Relaxed structures: Na2BiSbO4

The Sb and Bi atoms of Na2BiSbO4 were arranged in different patterns on the sites that they share. All patterns used one cell of 24 atoms with 6 of these sites, and the atoms and the lattice relaxed.

Na2BiSbO4 (C2), C2 order with 100% unlike pairs, relaxed in PBE (Quantum ESPRESSO):
{"group": "C2", "cell": {"a": 7.515, "b": 7.505, "c": 5.827, "beta": 128.29}, "sites": [["Bi", "2a", 0, 0.1157, 0], ["Na", "2a", 0, 0.6325, 0], ["Na", "2b", 0, 0.3841, 0.5], ["O", "4c", 0.2061, 0.0619, 0.505], ["O", "4c", 0.2068, 0.9266, 0.9885], ["Sb", "2b", 0, 0.8908, 0.5]]}

Na2BiSbO4 (C2), C2 order with 100% unlike pairs, relaxed in PBEsol+D3(BJ) (SIESTA) (doubtful: it relaxed to a cell whose proportions differ from the given one's by over 8%):
{"group": "C2", "cell": {"a": 7.162, "b": 6.88, "c": 5.804, "beta": 127.16}, "sites": [["Bi", "2a", 0, 0.132, 0], ["Na", "2a", 0, 0.6343, 0], ["Na", "2b", 0, 0.3779, 0.5], ["O", "4c", 0.2125, 0.075, 0.5029], ["O", "4c", 0.2186, 0.9134, 0.9871], ["Sb", "2b", 0, 0.8787, 0.5]]}

Na2BiSbO4 (C2), C2 order with 67% unlike pairs, relaxed in PBE (Quantum ESPRESSO):
{"group": "C2", "cell": {"a": 17.364, "b": 7.54, "c": 6.023, "beta": 98.62}, "sites": [["Bi", "2b", 0, 0.8727, 0.5], ["Bi", "4c", 0.1661, 0.6302, 0.6606], ["Na", "2a", 0, 0.6269, 0], ["Na", "2b", 0, 0.3803, 0.5], ["Na", "4c", 0.1655, 0.1207, 0.6751], ["Na", "4c", 0.1667, 0.8684, 0.1632], ["O", "4c", 0.0693, 0.3241, 0.8697], ["O", "4c", 0.0699, 0.6857, 0.3565], ["O", "4c", 0.0929, 0.1925, 0.3062], ["O", "4c", 0.1014, 0.8271, 0.8006], ["O", "4c", 0.2293, 0.1738, 0.0387], ["O", "4c", 0.244, 0.8075, 0.5232], ["Sb", "2a", 0, 0.1537, 0], ["Sb", "4c", 0.1677, 0.3532, 0.1782]]}

Na2BiSbO4 (C2), C2 order with 67% unlike pairs, relaxed in PBEsol+D3(BJ) (SIESTA) (doubtful: it relaxed to a cell whose proportions differ from the given one's by over 8%):
{"group": "C2", "cell": {"a": 16.928, "b": 6.893, "c": 5.905, "beta": 95.19}, "sites": [["Bi", "2b", 0, 0.8828, 0.5], ["Bi", "4c", 0.167, 0.6167, 0.6712], ["Na", "2a", 0, 0.6284, 0], ["Na", "2b", 0, 0.385, 0.5], ["Na", "4c", 0.1665, 0.8724, 0.1666], ["Na", "4c", 0.1667, 0.1151, 0.6685], ["O", "4c", 0.0713, 0.3298, 0.8586], ["O", "4c", 0.0748, 0.6668, 0.3573], ["O", "4c", 0.0926, 0.1751, 0.3051], ["O", "4c", 0.0945, 0.836, 0.8133], ["O", "4c", 0.2338, 0.172, 0.022], ["O", "4c", 0.2464, 0.8315, 0.5295], ["Sb", "2a", 0, 0.1336, 0], ["Sb", "4c", 0.1663, 0.3697, 0.1676]]}
